Relaxed structures: Cs2Li2TiO4

In Cs2Li2TiO4, one O atom in 16 (site 2 of 4) was replaced by N or As. All runs used one cell of 36 atoms, in which the atoms and the lattice relaxed.

Cs2Li2TiO4 (P-1), relaxed in HSE06:
{"group": "P-1", "cell": {"a": 5.772, "b": 5.886, "c": 9.55, "alpha": 83.94, "beta": 74.87, "gamma": 86.38}, "sites": [["Cs", "2i", 0.0287, 0.1426, 0.2893], ["Cs", "2i", 0.2817, 0.7298, 0.0104], ["Li", "2i", 0.1917, 0.5829, 0.425], ["Li", "2i", 0.4325, 0.1805, 0.4403], ["O", "2i", 0.1341, 0.3639, 0.6017], ["O", "2i", 0.2426, 0.2036, 0.8889], ["O", "2i", 0.4017, 0.861, 0.4042], ["O", "2i", 0.477, 0.4254, 0.2925], ["Ti", "2i", 0.3628, 0.3201, 0.7062]]}

Cs2Li2TiO4 (P-1), relaxed in CAM-B3LYP:
{"group": "P-1", "cell": {"a": 5.771, "b": 5.885, "c": 9.602, "alpha": 83.99, "beta": 75.01, "gamma": 86.49}, "sites": [["Cs", "2i", 0.0312, 0.1413, 0.29], ["Cs", "2i", 0.2814, 0.7305, 0.009], ["Li", "2i", 0.1913, 0.5806, 0.4263], ["Li", "2i", 0.4358, 0.178, 0.4397], ["O", "2i", 0.1322, 0.3672, 0.6024], ["O", "2i", 0.2455, 0.2067, 0.8861], ["O", "2i", 0.4035, 0.8597, 0.4055], ["O", "2i", 0.4755, 0.4235, 0.2954], ["Ti", "2i", 0.3632, 0.3222, 0.7045]]}

N substituting for O (site 2 of 4) in Cs2Li2TiO4 (P-1), 1 in 16, spin-polarized, relaxed in r2SCAN:
36
Lattice="-5.4628 5.9173 0.0132 6.138 5.8962 -0.013 3.2822 -0.9009 -9.0363" pbc="T T T"
Cs 5.183 3.301 -8.857
Cs -0.6 3.443 -8.893
O 2.419 3.867 -8.111
O 2.739 9.804 -8.101
Cs 4.588 6.112 -6.494
O 1.139 1.867 -6.398
Ti 2.159 3.373 -6.412
Cs -1.266 6.129 -6.435
O 1.444 7.79 -6.401
Ti 2.491 9.285 -6.409
O 3.742 3.217 -5.465
O 4.088 9.116 -5.488
O 1.129 4.548 -5.413
O 6.944 4.54 -5.4
Li -0.125 2.925 -5.213
Li 0.204 8.857 -5.189
Li 1.532 6.429 -5.12
Li 1.137 0.556 -5.042
Li 2.464 4.461 -3.978
Li 2.817 10.374 -3.972
Li 4.103 7.964 -3.873
Li 3.734 2.089 -3.839
O 2.819 6.37 -3.669
O -0.109 1.767 -3.602
O -2.962 6.372 -3.607
O 0.201 7.743 -3.534
Ti 1.808 7.574 -2.678
O 2.889 9.032 -2.662
Ti 1.46 1.626 -2.629
O 2.48 3.133 -2.642
Cs -0.574 4.759 -2.571
Cs 5.169 4.789 -2.545
O 1.17 1.144 -0.929
N 1.547 7.1 -0.838
Cs -1.246 7.476 -0.116
Cs 4.515 7.497 -0.123

N substituting for O (site 2 of 4) in Cs2Li2TiO4 (P-1), 1 in 16, spin-polarized, relaxed in PBEsol:
36
Lattice="-5.412 5.8644 -0.0026 6.1164 5.8763 0.0002 3.2369 -0.8825 -8.8899" pbc="T T T"
Cs -0.606 3.413 -8.768
Cs 5.144 3.303 -8.717
O 2.394 3.86 -8.038
O 2.732 9.757 -8.027
Cs -1.252 6.087 -6.375
Cs 4.56 6.088 -6.393
O 1.114 1.864 -6.329
Ti 2.133 3.367 -6.34
O 1.438 7.748 -6.332
Ti 2.482 9.242 -6.336
O 3.709 3.214 -5.388
O 4.069 9.084 -5.402
O 1.104 4.535 -5.339
O 6.882 4.543 -5.314
Li -0.132 2.921 -5.141
Li 0.211 8.813 -5.126
Li 1.112 0.57 -4.956
Li 1.51 6.408 -5.027
Li 2.463 4.427 -3.92
Li 2.837 10.303 -3.921
Li 3.706 2.073 -3.768
Li 4.093 7.917 -3.792
O 2.829 6.325 -3.59
O -0.109 1.755 -3.53
O -2.92 6.313 -3.548
O 0.217 7.686 -3.475
Ti 1.453 1.614 -2.553
O 2.474 3.117 -2.567
Ti 1.814 7.525 -2.605
O 2.893 8.983 -2.586
Cs -0.568 4.727 -2.512
Cs 5.147 4.773 -2.484
O 1.163 1.14 -0.852
N 1.55 7.064 -0.772
Cs -1.199 7.434 -0.123
Cs 4.495 7.454 -0.117

N substituting for O (site 2 of 4) in Cs2Li2TiO4 (P-1), 1 in 16, spin-polarized, relaxed in HSE06:
36
Lattice="-5.4421 5.8951 0.0137 6.1306 5.8887 -0.0412 3.2951 -0.8743 -9.2088" pbc="T T T"
Cs 5.18 3.323 -9.08
Cs -0.599 3.46 -9.089
O 2.444 3.891 -8.195
O 2.758 9.809 -8.201
Cs 4.628 6.097 -6.635
O 1.162 1.875 -6.51
Ti 2.172 3.378 -6.513
Cs -1.233 6.105 -6.503
O 1.463 7.781 -6.522
Ti 2.505 9.271 -6.526
O 3.739 3.216 -5.56
O 4.092 9.087 -5.611
O 1.146 4.543 -5.513
O 6.948 4.542 -5.514
Li -0.113 2.915 -5.317
Li 0.222 8.84 -5.294
Li 1.584 6.422 -5.243
Li 1.166 0.573 -5.142
Li 2.45 4.459 -4.064
Li 2.806 10.361 -4.068
Li 4.116 7.96 -3.985
Li 3.742 2.113 -3.919
O 2.818 6.373 -3.764
O -0.085 1.776 -3.699
O -2.935 6.367 -3.697
O 0.229 7.764 -3.609
Ti 1.826 7.573 -2.765
O 2.903 9.021 -2.756
Ti 1.467 1.631 -2.718
O 2.472 3.138 -2.719
Cs -0.568 4.769 -2.682
Cs 5.154 4.819 -2.665
O 1.166 1.125 -1.038
N 1.563 7.084 -0.93
Cs -1.219 7.44 -0.1
Cs 4.535 7.472 -0.111

N substituting for O (site 2 of 4) in Cs2Li2TiO4 (P-1), 1 in 16, spin-polarized, relaxed in CAM-B3LYP:
36
Lattice="-5.468 5.9201 0.0334 6.1214 5.8783 -0.0384 3.3156 -0.9036 -9.2526" pbc="T T T"
Cs 5.184 3.283 -9.12
Cs -0.607 3.457 -9.113
O 2.441 3.858 -8.207
O 2.723 9.781 -8.207
Cs 4.659 6.061 -6.66
O 1.175 1.849 -6.51
Ti 2.186 3.35 -6.524
Cs -1.226 6.099 -6.497
O 1.44 7.768 -6.509
Ti 2.498 9.247 -6.529
O 4.104 9.019 -5.671
O 3.763 3.172 -5.598
O 1.166 4.524 -5.526
O 6.988 4.507 -5.527
Li -0.108 2.883 -5.332
Li 1.622 6.386 -5.292
Li 0.211 8.832 -5.277
Li 1.201 0.541 -5.174
Li 2.406 4.478 -4.055
Li 4.097 7.963 -4.014
Li 2.731 10.396 -4.027
Li 3.744 2.123 -3.94
O 2.776 6.377 -3.783
O -0.098 1.788 -3.703
O -2.973 6.39 -3.696
O 0.19 7.818 -3.569
O 2.465 3.142 -2.753
Ti 1.803 7.589 -2.775
O 2.894 9.028 -2.783
Ti 1.46 1.636 -2.74
Cs -0.597 4.781 -2.691
Cs 5.109 4.822 -2.657
O 1.171 1.136 -1.059
N 1.561 7.092 -0.946
Cs -1.242 7.45 -0.083
Cs 4.527 7.481 -0.091

As substituting for O (site 2 of 4) in Cs2Li2TiO4 (P-1), 1 in 16, spin-polarized, relaxed in r2SCAN:
36
Lattice="-5.3661 5.8579 -0.1193 6.162 5.9615 -0.1622 3.2622 -0.6464 -9.8529" pbc="T T T"
Cs -0.728 3.714 -9.83
Cs 1.965 0.997 -9.743
Cs 5.249 3.367 -9.734
Cs 1.742 6.353 -9.608
O 2.535 3.845 -8.681
O 2.91 10.154 -8.719
O 1.539 7.974 -7.183
Cs 4.656 6.246 -7.139
Ti 2.584 9.479 -7.098
Ti 2.191 3.475 -6.955
O 1.186 1.97 -6.875
Cs -1.285 6.197 -6.865
O 1.154 4.709 -6.05
O 4.144 9.3 -6.102
O 3.718 3.408 -5.917
O 6.922 4.744 -5.926
Li 0.275 9.013 -5.928
Li 1.549 6.627 -5.82
Li -0.086 3.053 -5.745
Li 1.101 0.722 -5.447
Li 2.91 10.537 -4.669
Li 2.518 4.587 -4.584
Li 4.237 8.144 -4.516
O 2.934 6.564 -4.411
O 0.357 7.798 -4.394
Li 3.774 2.277 -4.292
O -2.814 6.48 -4.21
O -0.036 1.891 -4.076
Ti 1.908 7.724 -3.462
O 2.885 9.205 -3.337
Ti 1.517 1.761 -3.06
O 2.46 3.313 -3.113
Cs -0.522 4.888 -3.042
Cs 5.151 5.029 -3.008
O 1.24 1.188 -1.37
As 1.571 7.129 -1.057

As substituting for O (site 2 of 4) in Cs2Li2TiO4 (P-1), 1 in 16, spin-polarized, relaxed in PBEsol:
36
Lattice="-5.3294 5.8087 -0.1485 6.1362 5.9275 -0.1506 3.2091 -0.6174 -9.7153" pbc="T T T"
Cs -0.752 3.704 -9.787
Cs 1.902 1.008 -9.603
Cs 5.204 3.359 -9.632
Cs 1.697 6.307 -9.481
O 2.523 3.833 -8.607
O 2.917 10.128 -8.64
O 1.525 7.933 -7.135
Cs 4.615 6.217 -7.045
Ti 2.567 9.436 -7.034
Ti 2.167 3.466 -6.885
O 1.162 1.964 -6.812
Cs -1.296 6.151 -6.808
O 1.121 4.695 -5.987
O 4.107 9.266 -6.013
Li 0.267 8.961 -5.883
O 3.681 3.404 -5.837
O 6.855 4.737 -5.839
Li 1.525 6.604 -5.756
Li -0.103 3.05 -5.69
Li 1.078 0.733 -5.375
Li 2.897 10.462 -4.619
Li 2.494 4.561 -4.523
Li 4.206 8.102 -4.435
O 2.923 6.525 -4.347
O 0.346 7.741 -4.348
Li 3.74 2.269 -4.217
O -2.792 6.434 -4.174
O -0.05 1.887 -4.012
Ti 1.886 7.672 -3.4
O 2.85 9.158 -3.257
Ti 1.497 1.754 -2.997
O 2.436 3.306 -3.038
Cs -0.515 4.879 -3.034
Cs 5.106 5.021 -2.973
O 1.223 1.175 -1.311
As 1.558 7.074 -1.007

As substituting for O (site 2 of 4) in Cs2Li2TiO4 (P-1), 1 in 16, spin-polarized, relaxed in HSE06 (doubtful: it relaxed to a cell whose proportions differ from the given one's by over 8%):
36
Lattice="-5.3043 5.7266 -0.4338 6.1966 5.9363 -0.0206 2.8552 -0.4518 -10.3625" pbc="T T T"
Cs 1.498 1.076 -9.979
Cs 1.551 6.328 -9.831
O 2.911 10.092 -9.12
O 2.534 3.895 -8.929
Cs 4.586 6.181 -7.521
O 1.513 7.911 -7.541
Ti 2.515 9.434 -7.512
Cs -1.4 6.117 -7.403
O 1.087 2.018 -7.198
Ti 2.099 3.511 -7.235
O 1.027 4.739 -6.39
Li 0.181 8.959 -6.358
O 4.011 9.299 -6.431
Li -0.252 3.097 -6.155
O 3.557 3.453 -6.116
O 6.752 4.828 -6.087
Li 1.428 6.628 -6.149
Li 0.906 0.812 -5.757
Li 2.765 10.495 -5.099
Li 2.337 4.618 -4.875
O -2.99 6.453 -4.776
Li 4.071 8.178 -4.849
O 2.771 6.605 -4.712
O 0.206 7.802 -4.718
O -0.254 1.979 -4.463
Li 3.564 2.371 -4.481
Ti 1.742 7.735 -3.775
O 2.639 9.247 -3.693
Cs -0.768 4.996 -3.454
Ti 1.236 1.858 -3.377
O 2.178 3.402 -3.373
Cs 4.897 5.231 -3.209
O 0.884 1.303 -1.704
As 1.6 7.023 -1.319
Cs 2.113 10.332 -0.766
Cs 1.963 3.796 -0.35

As substituting for O (site 2 of 4) in Cs2Li2TiO4 (P-1), 1 in 16, spin-polarized, relaxed in CAM-B3LYP (doubtful: it relaxed to a cell whose proportions differ from the given one's by over 8%):
36
Lattice="-5.2926 5.7172 -0.4624 6.1903 5.9346 0.0074 2.8008 -0.4481 -10.4669" pbc="T T T"
Cs 1.434 1.082 -10.047
Cs 1.522 6.328 -9.889
O 2.888 10.071 -9.171
O 2.518 3.877 -8.975
Cs 4.564 6.174 -7.56
O 1.497 7.899 -7.573
Ti 2.497 9.421 -7.56
Cs -1.404 6.107 -7.485
Ti 2.08 3.501 -7.283
O 1.066 2.012 -7.242
O 3.993 9.284 -6.481
O 1.016 4.735 -6.441
Li 0.164 8.943 -6.406
Li -0.276 3.083 -6.213
O 3.534 3.442 -6.158
Li 1.41 6.617 -6.193
O 6.727 4.827 -6.106
Li 0.878 0.807 -5.81
Li 2.74 10.493 -5.154
Li 2.317 4.617 -4.932
O -3.019 6.445 -4.86
Li 4.044 8.178 -4.903
O 2.739 6.603 -4.764
O 0.181 7.81 -4.762
O -0.284 1.987 -4.532
Li 3.536 2.376 -4.527
Ti 1.719 7.737 -3.825
O 2.614 9.249 -3.757
Cs -0.805 4.988 -3.514
Ti 1.199 1.865 -3.44
O 2.147 3.404 -3.439
Cs 4.86 5.225 -3.244
O 0.837 1.321 -1.767
As 1.583 7.027 -1.375
Cs 2.103 10.356 -0.819
Cs 1.954 3.775 -0.386
